Crystal record: Er12Mn5Pb (Immm)

The starting structure is that of Dy12Co5Sn (Immm), with Dy replaced by Er, Co replaced by Mn, and Sn replaced by Pb.

VASP relaxed the atoms and the lattice in PBE, with PBE PAW potentials (Mn_pv, Er_3, Pb_d), a 520 eV cutoff, Gaussian smearing of 0.1 eV and 4×4×4 k-points along the computed cell's own vectors. The spins are collinear and spin–orbit coupling is left out, so no moment has an orbital part. An atom's moment is the part within a sphere round it, so the atoms' moments needn't add up to the cell's. In a test, such moments on V to Ni lay typically 0.2 to 0.4 μB from measured ordered moments. In a test, a search of spin orders like the one below ended with antiparallel spins for three in four known antiferromagnets, and with parallel ones for seven in eight ferromagnets.

Computing times, on virtual CPUs of a shared Intel Xeon server
Method | k-points | Work | Runs | Total CPU time
PBE (VASP) | 4×4×4 | 1 cell of 18 atoms, relaxed | 5 | 9.1 h
A total includes any relaxation, mostly from another method's geometry, and further runs for band edges, spin states, other properties or references, whose cells and meshes can differ.

The 4f electrons of Er are frozen in the core, as in Er³⁺, so no computed moment includes theirs. By Hund's rules the free ion has 9 μB, from spin and orbit together, and a crystal's field can lower that. The PBE formation energy is against the pure elements, each relaxed by the same method, and has no fitted corrections. In a test on known compounds, such values lay typically 0.05 eV per atom from measured enthalpies, and over 0.18 in one case of ten. It doesn't show whether the crystal is stable against other compounds.

The crystal is orthorhombic (Immm). Its 18-atom cell in extended XYZ format, in Å:
18
Lattice="-4.7693 4.6927 4.9233 4.7693 -4.6927 4.9233 4.7693 4.6927 -4.9233" pbc="T T T"
Mn 0 4.693 3.897
Mn 4.769 0 1.027
Mn 0 3.601 0
Mn 0 5.784 0
Mn 0 0 0
Er 2.685 1.765 0
Er -2.084 2.928 4.923
Er 6.853 1.765 0
Er 2.084 2.928 4.923
Er 2.827 0 6.794
Er 2.827 0 3.053
Er 1.943 4.693 -1.87
Er 1.943 4.693 1.87
Er 0 1.941 7.644
Er 4.769 2.752 -2.721
Er 0 1.941 2.202
Er 4.769 2.752 2.721
Pb 0 0 4.923

Spin moments in μB, without the 4f electrons of Er, in the same order of atoms:
PBE: 1.06 1.06 1.43 1.43 3.34 −0.12 −0.12 −0.12 −0.12 −0.08 −0.08 −0.08 −0.08 −0.01 −0.01 −0.01 −0.01 0.02

Property | Method and value
Net spin moment of the 18-atom cell, without the 4f electrons of Er | PBE gives 7.72 μB
Formation energy | PBE gives −0.026 eV/atom
Volume | PBE gives 24.49 Å³ per atom

In PBE the state given has parallel spins, and no gap or one of under 0.1 eV. Its spins started with sizes of 4 μB on Mn. The crystal was first relaxed from a start with parallel spins, and two other patterns of signs were then tried at that geometry. The first state is the one given. The nearest other had antiparallel spins that don't cancel, with a net moment of 4.68 μB for this cell, and lay 11 meV per atom of Mn above it. An order that wasn't tried may lie lower. The relaxation kept the symmetry of the atoms and their starting spins. Any distortions of under 0.02 Å were then averaged out.